Ta3TiRu2Rh2Co4Al4 (Fmm2)

This crystal was built from Ti2IrRhCo2Al2 (P-4m2) by replacing Ir by Ru, then replacing 75% of the Ti by Ta in an ordered pattern.

Method
VASP relaxed the cell in PBEsol, with PBE PAW potentials (Al, Ti_sv, Co, Ru_pv, Rh_pv, Ta_pv), a 450 eV cutoff, Gaussian smearing of 0.1 eV. That geometry also served for r2SCAN (VASP). A copy was also relaxed with the machine-learned potential PET-OMat-S.

Computing times, on virtual CPUs of a shared Intel Xeon server
Method | k-points | One run
PBEsol (VASP) | 5×5×5 | not given
r2SCAN (VASP) | 5×5×5 | not given
SCAN+rVV10 (VASP) | 5×5×5 | not given
PET-OMat-S | n/a | under 1 s on 1 CPU
PBEsol+DMFT (w2dynamics) | 6×6×6 | 17 min on 16 CPUs
One run is the wall time to compute the 16-atom cell from scratch, at fixed geometry with those k-points, plus any analysis of its bands, orbitals and charges, which differs between methods. DMFT's k-points and times are for primitive cells, which can have fewer atoms, and one run covers its bands and all the iterations of its loop.

The spins were started parallel, and another order may lie lower.

Structure
The crystal is orthorhombic (Fmm2). Its primitive cell in extended XYZ format, in Å:
16
Lattice="-4.2313 4.2318 0 -4.2313 -4.2318 0 4.2313 0 6.0456" pbc="T T T"
Al 0 2.116 4.538
Al 0 -2.116 4.538
Al -6.347 0 1.511
Al -2.116 0 1.507
Ta -4.231 -2.116 1.523
Ta -4.231 2.116 1.523
Ta 2.116 0 4.525
Ti -2.116 0 4.52
Co -4.229 0 6.042
Co -0.002 0 6.042
Co -2.116 -2.112 3.03
Co -2.116 2.112 3.03
Rh -2.116 2.099 6.036
Rh -2.116 -2.099 6.036
Ru -0.011 0 3.028
Ru -4.221 0 3.028

Properties
Method | Formation energy (eV/atom) | Spin moment per atom (μB) | Volume per atom (Å³) | Bulk modulus (GPa)
PBEsol | −0.597 | 0.21 | 13.53 | n/a
PET-OMat-S | −0.612 | n/a | 14.00 | 201
r2SCAN | n/a | 0.31 | n/a | n/a

It has no band gap in PBEsol. Dynamical mean-field theory (PBEsol+DMFT in w2dynamics; U = 7.3 eV and J = 0.88 eV on Co d; U = 4.5 eV and J = 0.67 eV on Rh d; U = 4.7 eV and J = 0.62 eV on Ru d; U = 3.7 eV and J = 0.57 eV on Ti d) describes the paramagnet at 600 K. Such results depend on U and J. The paramagnet is a metal whose quasiparticles are damped, so its mass enhancement is rough. It has a mass enhancement of 1.8 and no large unscreened d moment.

Stability
At 0 K, PET-OMat-S finds no imaginary vibration in a supercell of 64 atoms.